Relaxed structures: ReNCl4

In ReNCl4, one N atom in 4 was replaced by C, O or S. All runs used one cell of 24 atoms, in which the atoms and the lattice relaxed.

ReNCl4 (I4), relaxed in r2SCAN+rVV10 (VASP):
{"group": "I4", "cell": {"a": 8.185, "c": 4.015}, "sites": [["Cl", "8c", 0.0763, 0.7338, 0.9271], ["N", "2a", 0, 0, 0.4321], ["Re", "2a", 0, 0, 0.0147]]}

C substituting for N in ReNCl4 (I4), 1 in 4, spin-polarized, relaxed in r2SCAN+rVV10 (VASP):
{"group": "P4", "cell": {"a": 8.171, "c": 8.031}, "sites": [["C", "1a", 0, 0, 0.2781], ["Cl", "4d", 0.0782, 0.2663, 0.0381], ["Cl", "4d", 0.0801, 0.2681, 0.5314], ["Cl", "4d", 0.2327, 0.5749, 0.7875], ["Cl", "4d", 0.2329, 0.5752, 0.2879], ["N", "1a", 0, 0, 0.7825], ["N", "1b", 0.5, 0.5, 0.035], ["N", "1b", 0.5, 0.5, 0.5352], ["Re", "1a", 0, 0, 0.4983], ["Re", "1a", 0, 0, 0.9937], ["Re", "1b", 0.5, 0.5, 0.2437], ["Re", "1b", 0.5, 0.5, 0.744]]}

C substituting for N in ReNCl4 (I4), 1 in 4, spin-polarized, relaxed in rev-vdW-DF2 (VASP) (doubtful):
{"group": "P4", "cell": {"a": 8.2, "c": 7.955}, "sites": [["C", "1a", 0, 0, 0.2749], ["Cl", "4d", 0.0785, 0.2664, 0.038], ["Cl", "4d", 0.0808, 0.269, 0.5328], ["Cl", "4d", 0.2321, 0.576, 0.7879], ["Cl", "4d", 0.2326, 0.5772, 0.2886], ["N", "1a", 0, 0, 0.7771], ["N", "1b", 0.5, 0.5, 0.0324], ["N", "1b", 0.5, 0.5, 0.5327], ["Re", "1a", 0, 0, 0.4982], ["Re", "1a", 0, 0, 0.9934], ["Re", "1b", 0.5, 0.5, 0.2458], ["Re", "1b", 0.5, 0.5, 0.7461]]}

O substituting for N in ReNCl4 (I4), 1 in 4, spin-polarized, relaxed in r2SCAN+rVV10 (VASP):
{"group": "P4", "cell": {"a": 8.235, "c": 7.973}, "sites": [["Cl", "4d", 0.0761, 0.264, 0.5409], ["Cl", "4d", 0.0773, 0.2626, 0.0298], ["Cl", "4d", 0.2333, 0.5701, 0.2881], ["Cl", "4d", 0.2342, 0.5711, 0.7901], ["N", "1a", 0, 0, 0.7727], ["N", "1b", 0.5, 0.5, 0.0353], ["N", "1b", 0.5, 0.5, 0.5356], ["O", "1a", 0, 0, 0.281], ["Re", "1a", 0, 0, 0.4951], ["Re", "1a", 0, 0, 0.9829], ["Re", "1b", 0.5, 0.5, 0.2455], ["Re", "1b", 0.5, 0.5, 0.746]]}

O substituting for N in ReNCl4 (I4), 1 in 4, spin-polarized, relaxed in rev-vdW-DF2 (VASP):
{"group": "P4", "cell": {"a": 8.251, "c": 7.926}, "sites": [["Cl", "4d", 0.0769, 0.264, 0.0309], ["Cl", "4d", 0.077, 0.2646, 0.5395], ["Cl", "4d", 0.232, 0.5708, 0.2883], ["Cl", "4d", 0.2331, 0.5725, 0.7901], ["N", "1a", 0, 0, 0.771], ["N", "1b", 0.5, 0.5, 0.033], ["N", "1b", 0.5, 0.5, 0.5331], ["O", "1a", 0, 0, 0.2796], ["Re", "1a", 0, 0, 0.4984], ["Re", "1a", 0, 0, 0.9851], ["Re", "1b", 0.5, 0.5, 0.2471], ["Re", "1b", 0.5, 0.5, 0.7474]]}

S substituting for N in ReNCl4 (I4), 1 in 4, spin-polarized, relaxed in r2SCAN+rVV10 (VASP):
24
Lattice="0.0001 -0.0001 8.8318 -8.0169 -0.0003 0.0002 -0.0003 -8.0159 -0.0002" pbc="T T T"
Cl -2.167 -7.388 0.128
Cl -7.397 -5.859 0.116
Cl -0.637 -2.158 0.063
Cl -5.868 -0.629 0.052
N -4.018 -4.008 0.479
Re -4.019 -4.004 2.142
S -7.986 -0.05 2.49
Cl -4.624 -6.176 2.559
Cl -1.845 -4.6 2.556
Cl -6.193 -3.397 2.555
Cl -3.421 -1.827 2.552
Re -0.003 -0.005 4.555
N -4.015 -4.006 4.847
Cl -2.182 -7.386 4.884
Cl -7.397 -5.841 4.897
Cl -0.637 -2.173 4.955
Cl -5.852 -0.627 4.968
Re -4.014 -4.009 6.512
N -0.031 -7.988 6.787
Cl -4.614 -6.168 6.949
Cl -1.858 -4.618 6.95
Cl -6.172 -3.415 6.952
Cl -3.411 -1.854 6.953
Re -0.015 -8.009 8.455

S substituting for N in ReNCl4 (I4), 1 in 4, spin-polarized, relaxed in rev-vdW-DF2 (VASP):
24
Lattice="-0.0022 0.002 8.6955 -8.0684 -0.0113 0.0022 -0.0113 -8.0704 -0.002" pbc="T T T"
Cl -7.45 -5.916 0.147
Cl -0.644 -2.175 0.067
Cl -2.182 -7.442 0.272
N -4.058 -4.038 0.427
Re -4.065 -4.025 2.109
S -7.872 -0.135 2.423
Cl -4.68 -6.212 2.525
Cl -1.874 -4.605 2.52
Cl -6.264 -3.418 2.511
Cl -3.492 -1.825 2.508
Re -8.054 -0.022 4.502
Cl -2.199 -7.428 4.65
N -4.049 -4.03 4.749
Cl -7.453 -5.894 4.799
Cl -0.658 -2.18 4.884
Cl -5.901 -0.642 5.017
Re -4.042 -4.041 6.432
N -0.133 -8.007 6.669
Cl -4.632 -6.224 6.842
Cl -1.868 -4.667 6.846
Cl -6.22 -3.458 6.852
Cl -3.421 -1.872 6.856
Re -0.049 -8.057 8.353
Cl -5.912 -0.644 8.638
